Relaxed structures: InGa3N2Sb2

In InGa3N2Sb2, one In atom in 4 was replaced by Zn or Cd. All runs used one cell of 32 atoms, in which the atoms and the lattice relaxed.

InGa3N2Sb2 (C2), relaxed in PBEsol (our DFT code):
{"group": "C2", "cell": {"a": 11.523, "b": 5.396, "c": 5.54, "beta": 116.56}, "sites": [["Ga", "2a", 0, 0.6525, 0], ["Ga", "4c", 0.2494, 0.7549, 0.8464], ["In", "2b", 0, 0.3535, 0.5], ["N", "4c", 0.1339, 0.5089, 0.9016], ["Sb", "4c", 0.1295, 0.9832, 0.3704]]}

InGa3N2Sb2 (C2), relaxed in GAM (VASP):
{"group": "C2", "cell": {"a": 11.942, "b": 5.567, "c": 5.715, "beta": 116.71}, "sites": [["Ga", "2a", 0, 0.6608, 0], ["Ga", "4c", 0.2498, 0.7542, 0.8423], ["In", "2b", 0, 0.3439, 0.5], ["N", "4c", 0.1331, 0.509, 0.8992], ["Sb", "4c", 0.1302, 0.9845, 0.3708]]}

InGa3N2Sb2 (C2), relaxed in HSE06 (our DFT code):
{"group": "C2", "cell": {"a": 11.575, "b": 5.397, "c": 5.539, "beta": 116.47}, "sites": [["Ga", "2a", 0, 0.6538, 0], ["Ga", "4c", 0.2495, 0.7549, 0.8459], ["In", "2b", 0, 0.3515, 0.5], ["N", "4c", 0.1335, 0.5088, 0.9007], ["Sb", "4c", 0.1293, 0.9836, 0.3702]]}

InGa3N2Sb2 (C2), relaxed in LDA (CP2K):
{"group": "C2", "cell": {"a": 11.511, "b": 5.355, "c": 5.485, "beta": 116.42}, "sites": [["Ga", "2a", 0, 0.6546, 0], ["Ga", "4c", 0.2496, 0.7546, 0.8444], ["In", "2b", 0, 0.3508, 0.5], ["N", "4c", 0.1338, 0.5092, 0.9015], ["Sb", "4c", 0.1293, 0.9834, 0.3701]]}

Zn substituting for In in InGa3N2Sb2 (C2), 1 in 4, relaxed in r2SCAN (our DFT code):
32
Lattice="-2.3639 5.3869 4.9633 -2.3639 -5.3869 4.9633 11.5406 0 -0.141" pbc="T T T"
N 4.025 0.014 0.53
Sb 0.608 -0.111 1.802
Zn 4.588 -0.659 2.411
In -1.182 1.9 2.482
Sb 2.976 -2.745 2.997
Sb 8.569 -0.111 3.021
Sb 2.782 2.611 3.1
Ga 6.637 -4.021 4.103
Ga 0.945 -1.332 4.14
Ga 6.618 1.347 4.058
Ga 0.888 4.067 4.23
N 5.151 0.014 4.292
N -0.515 -2.662 4.466
N -0.61 2.741 4.458
Ga 9.124 3.518 4.803
Ga 3.372 -4.562 4.899
Ga 3.441 0.825 4.887
Ga -2.311 -1.868 4.983
N 7.423 -2.646 5.327
N 7.328 2.725 5.32
N 1.647 0.039 5.381
Ga 5.925 -1.319 5.556
Ga 5.868 4.055 5.645
Ga 0.195 -4.04 5.728
Ga 0.176 1.366 5.682
Sb 4.031 -2.776 6.686
Sb -1.722 -0.078 6.825
Sb 3.837 2.642 6.788
In 2.224 -0.796 7.374
In -3.546 1.904 7.445
Sb 6.171 -0.078 7.923
N 2.802 0.039 9.367

Zn substituting for In in InGa3N2Sb2 (C2), 1 in 4, relaxed in PBEsol (our DFT code):
32
Lattice="-2.3637 5.3915 4.961 -2.3637 -5.3915 4.961 11.4339 0 -0.1912" pbc="T T T"
N 3.992 0.01 0.526
Sb 0.59 -0.111 1.792
Zn 4.535 -0.638 2.385
In -1.182 1.914 2.481
Sb 2.945 -2.74 2.974
Sb 8.48 -0.111 2.978
Sb 2.736 2.615 3.079
Ga 6.532 1.348 4.023
Ga 6.556 -4.025 4.068
Ga 0.918 -1.334 4.128
N 5.078 0.01 4.244
Ga 0.852 4.07 4.236
N -0.523 -2.668 4.455
N -0.629 2.741 4.453
Ga 9.009 3.509 4.747
Ga 3.319 -4.571 4.867
Ga 3.387 0.82 4.864
Ga -2.302 -1.883 4.984
N 7.336 -2.65 5.278
N 7.23 2.723 5.276
N 1.608 0.039 5.363
Ga 5.854 -1.321 5.495
Ga 5.788 4.058 5.602
Ga 0.175 -4.043 5.708
Ga 0.151 1.366 5.663
Sb 3.971 -2.776 6.652
Sb -1.731 -0.083 6.829
Sb 3.762 2.651 6.757
In 2.171 -0.79 7.346
In -3.545 1.912 7.442
Sb 6.074 -0.083 7.863
N 2.735 0.039 9.329

Zn substituting for In in InGa3N2Sb2 (C2), 1 in 4, relaxed in GAM (VASP):
32
Lattice="-2.4446 5.572 5.1189 -2.4446 -5.572 5.1189 11.8206 0 -0.1997" pbc="T T T"
N 4.121 0.033 0.517
Sb 0.626 -0.109 1.854
Zn 4.688 -0.68 2.46
In -1.222 1.919 2.559
Sb 3.063 -2.851 3.048
Sb 8.75 -0.109 3.066
Sb 2.832 2.704 3.172
Ga 6.775 1.401 4.138
Ga 6.79 -4.163 4.182
Ga 0.964 -1.377 4.237
Ga 0.908 4.207 4.326
N 5.255 0.033 4.403
N -0.55 -2.755 4.573
N -0.647 2.834 4.572
Ga 9.326 3.674 4.904
Ga 3.434 -4.685 5.018
Ga 3.497 0.887 5.02
Ga -2.394 -1.898 5.134
N 7.579 -2.738 5.466
N 1.663 0.031 5.538
N 7.481 2.817 5.465
Ga 6.024 -1.365 5.712
Ga 5.967 4.195 5.801
Ga 0.156 -4.171 5.9
Ga 0.142 1.409 5.856
Sb 4.1 -2.868 6.867
Sb -1.781 -0.083 7.028
Sb 3.869 2.721 6.99
In 2.243 -0.864 7.579
In -3.667 1.906 7.678
Sb 6.268 -0.083 8.129
N 2.824 0.031 9.619

Zn substituting for In in InGa3N2Sb2 (C2), 1 in 4, relaxed in HSE06 (our DFT code):
32
Lattice="-2.3618 5.3982 4.9662 -2.3618 -5.3982 4.9662 11.4792 0 -0.1654" pbc="T T T"
N 4 0.02 0.51
Sb 0.603 -0.11 1.797
Zn 4.559 -0.624 2.4
In -1.181 1.897 2.483
Sb 2.971 -2.76 2.97
Sb 8.515 -0.11 3.004
Sb 2.761 2.615 3.092
Ga 6.59 -4.033 4.103
Ga 0.93 -1.329 4.134
Ga 6.572 1.356 4.051
Ga 0.87 4.077 4.226
N 5.117 0.02 4.291
N -0.62 2.744 4.448
N -0.519 -2.668 4.453
Ga 9.064 3.522 4.781
Ga 3.344 -4.574 4.882
Ga 3.412 0.825 4.885
Ga -2.308 -1.876 4.986
N 7.375 -2.654 5.319
N 7.275 2.73 5.314
N 1.631 0.032 5.379
Ga 5.885 -1.322 5.541
Ga 5.826 4.069 5.633
Ga 0.183 -4.042 5.716
Ga 0.165 1.365 5.664
Sb 3.994 -2.783 6.675
Sb -1.723 -0.079 6.824
Sb 3.784 2.638 6.797
In 2.197 -0.801 7.367
In -3.543 1.898 7.449
Sb 6.117 -0.079 7.909
N 2.763 0.032 9.354

Zn substituting for In in InGa3N2Sb2 (C2), 1 in 4, relaxed in LDA (CP2K):
32
Lattice="-2.3502 5.3472 4.9086 -2.3502 -5.3472 4.9086 11.4318 0 -0.1593" pbc="T T T"
N 3.992 0.009 0.536
Sb 0.598 -0.104 1.78
Zn 4.541 -0.669 2.375
In -1.175 1.885 2.454
Sb 2.935 -2.708 2.978
Sb 8.483 -0.104 2.97
Sb 2.745 2.595 3.056
Ga 6.568 -3.987 4.024
Ga 6.548 1.335 3.997
Ga 0.928 -1.328 4.087
N 5.09 0.009 4.214
Ga 0.872 4.036 4.187
N -0.527 -2.643 4.411
N -0.612 2.722 4.413
Ga 9.03 3.492 4.729
Ga 3.333 -4.528 4.834
Ga 3.399 0.819 4.824
Ga -2.299 -1.855 4.929
N 7.343 -2.625 5.244
N 7.259 2.704 5.246
N 1.62 0.043 5.318
Ga 5.859 -1.311 5.471
Ga 0.163 1.36 5.633
Ga 5.803 4.019 5.571
Ga 0.183 -4.012 5.66
Sb 3.986 -2.752 6.601
Sb 3.796 2.639 6.68
Sb -1.715 -0.083 6.756
In 2.191 -0.797 7.283
In -3.525 1.88 7.363
Sb 6.096 -0.083 7.81
N 2.762 0.043 9.248

Cd substituting for In in InGa3N2Sb2 (C2), 1 in 4, relaxed in r2SCAN (our DFT code):
32
Lattice="-2.3528 5.3946 5.0205 -2.3528 -5.3946 5.0205 11.5436 0 -0.1166" pbc="T T T"
N 3.975 0.061 0.361
Sb 0.635 -0.108 1.84
Cd 4.595 -0.581 2.452
In -1.176 1.884 2.51
Sb 2.937 -2.802 3.018
Sb 8.556 -0.108 3.064
Sb 2.803 2.576 3.123
Ga 6.649 -4.035 4.203
Ga 0.961 -1.328 4.187
Ga 6.651 1.365 4.183
Ga 0.889 4.07 4.19
N -0.523 -2.648 4.498
N 5.216 0.061 4.543
N -0.592 2.74 4.493
Ga 3.383 -4.564 4.919
Ga 9.166 3.529 4.915
Ga -2.328 -1.866 5.009
Ga 3.455 0.831 5.005
N 7.43 -2.655 5.431
N 7.361 2.747 5.426
N 1.664 0.024 5.456
Ga 0.187 -4.03 5.742
Ga 5.949 -1.325 5.734
Ga 0.189 1.359 5.721
Ga 5.877 4.067 5.737
Sb 4.035 -2.819 6.802
Sb -1.725 -0.083 6.845
Sb 3.901 2.592 6.906
In 2.243 -0.807 7.472
In -3.529 1.91 7.531
Sb 6.21 -0.083 8.1
N 2.821 0.024 9.488

Cd substituting for In in InGa3N2Sb2 (C2), 1 in 4, relaxed in PBEsol (our DFT code):
32
Lattice="-2.3534 5.3971 5.0177 -2.3534 -5.3971 5.0177 11.4381 0 -0.1672" pbc="T T T"
N 3.942 0.055 0.358
Sb 0.621 -0.107 1.834
Cd 4.542 -0.582 2.425
In -1.177 1.895 2.509
Sb 2.897 -2.799 2.993
Sb 8.463 -0.107 3.016
Sb 2.76 2.579 3.098
Ga 6.565 1.367 4.145
Ga 6.567 -4.038 4.171
Ga 0.932 -1.33 4.177
Ga 0.856 4.072 4.189
N -0.535 -2.65 4.488
N 5.143 0.055 4.492
N -0.609 2.74 4.485
Ga 3.331 -4.571 4.892
Ga 9.055 3.52 4.861
Ga -2.324 -1.877 5.008
Ga 3.4 0.826 4.976
N 7.341 -2.657 5.383
N 1.625 0.025 5.437
N 7.266 2.747 5.38
Ga 0.166 -4.03 5.723
Ga 5.876 -1.325 5.68
Ga 0.164 1.359 5.697
Ga 5.799 4.067 5.691
Sb 3.972 -2.818 6.77
Sb -1.737 -0.082 6.843
Sb 3.834 2.598 6.875
In 2.189 -0.796 7.443
In -3.53 1.922 7.527
Sb 6.115 -0.082 8.043
N 2.753 0.025 9.449

Cd substituting for In in InGa3N2Sb2 (C2), 1 in 4, relaxed in GAM (VASP):
32
Lattice="-2.4346 5.5748 5.1798 -2.4346 -5.5748 5.1798 11.8305 0 -0.174" pbc="T T T"
N 4.07 0.077 0.345
Sb 0.659 -0.101 1.893
Cd 4.698 -0.616 2.503
In -1.217 1.901 2.59
Sb 3.013 -2.902 3.082
Sb 8.737 -0.101 3.112
Sb 2.852 2.66 3.192
Ga 6.807 -4.172 4.283
Ga 0.979 -1.372 4.29
Ga 6.808 1.414 4.281
Ga 0.909 4.205 4.291
N -0.563 -2.737 4.61
N -0.628 2.831 4.612
N 5.326 0.077 4.661
Ga 3.446 -4.687 5.043
Ga 9.378 3.685 5.021
Ga 3.516 0.888 5.143
Ga -2.416 -1.89 5.164
N 7.59 -2.743 5.573
N 1.682 0.021 5.618
N 7.524 2.838 5.575
Ga 0.153 -4.161 5.904
Ga 6.052 -1.37 5.895
Ga 0.154 1.403 5.903
Ga 5.983 4.203 5.896
Sb 4.109 -2.914 6.993
Sb -1.787 -0.084 7.055
Sb 3.948 2.673 7.104
In 2.263 -0.88 7.683
In -3.652 1.918 7.77
Sb 6.314 -0.084 8.31
N 2.845 0.021 9.747

Cd substituting for In in InGa3N2Sb2 (C2), 1 in 4, relaxed in HSE06 (our DFT code):
32
Lattice="-2.352 5.4035 5.0207 -2.352 -5.4035 5.0207 11.4827 0 -0.1432" pbc="T T T"
N 3.954 0.064 0.352
Sb 0.628 -0.107 1.835
Cd 4.565 -0.572 2.439
In -1.176 1.883 2.51
Sb 2.926 -2.812 2.993
Sb 8.502 -0.107 3.043
Sb 2.779 2.583 3.111
Ga 6.601 -4.044 4.197
Ga 0.944 -1.326 4.181
Ga 6.603 1.371 4.169
Ga 0.871 4.08 4.187
N -0.529 -2.652 4.486
N 5.176 0.064 4.525
N -0.602 2.742 4.481
Ga 3.354 -4.573 4.904
Ga 9.105 3.531 4.887
Ga -2.326 -1.873 5.011
Ga 3.425 0.831 4.994
N 7.38 -2.661 5.417
N 7.308 2.751 5.412
N 1.647 0.02 5.451
Ga 0.175 -4.032 5.729
Ga 5.908 -1.324 5.712
Ga 0.178 1.359 5.701
Ga 5.835 4.078 5.717
Sb 3.999 -2.821 6.787
Sb -1.73 -0.08 6.841
Sb 3.853 2.591 6.905
In 2.213 -0.811 7.459
In -3.528 1.907 7.531
Sb 6.156 -0.08 8.078
N 2.78 0.02 9.468

Cd substituting for In in InGa3N2Sb2 (C2), 1 in 4, relaxed in LDA (CP2K):
32
Lattice="-2.3432 5.3549 4.9635 -2.3432 -5.3549 4.9635 11.4443 0 -0.1397" pbc="T T T"
N 3.94 0.057 0.364
Sb 0.63 -0.099 1.82
Cd 4.551 -0.633 2.412
In -1.172 1.865 2.482
Sb 2.877 -2.769 3.006
Sb 8.471 -0.099 3.004
Sb 2.77 2.563 3.077
Ga 6.582 -3.998 4.118
Ga 0.933 -1.323 4.137
Ga 6.584 1.359 4.11
Ga 0.873 4.038 4.139
N -0.546 -2.626 4.444
N -0.594 2.722 4.443
N 5.161 0.057 4.46
Ga 9.084 3.505 4.836
Ga 3.346 -4.535 4.861
Ga 3.412 0.82 4.926
Ga -2.326 -1.85 4.951
N 7.352 -2.633 5.344
N 7.304 2.729 5.344
N 1.635 0.031 5.392
Ga 5.885 -1.317 5.649
Ga 5.825 4.031 5.65
Ga 0.173 -3.996 5.677
Ga 0.176 1.357 5.669
Sb 3.988 -2.792 6.711
Sb -1.723 -0.082 6.768
Sb 3.881 2.586 6.782
In 2.207 -0.804 7.375
In -3.515 1.888 7.445
Sb 6.138 -0.082 7.983
N 2.78 0.031 9.359
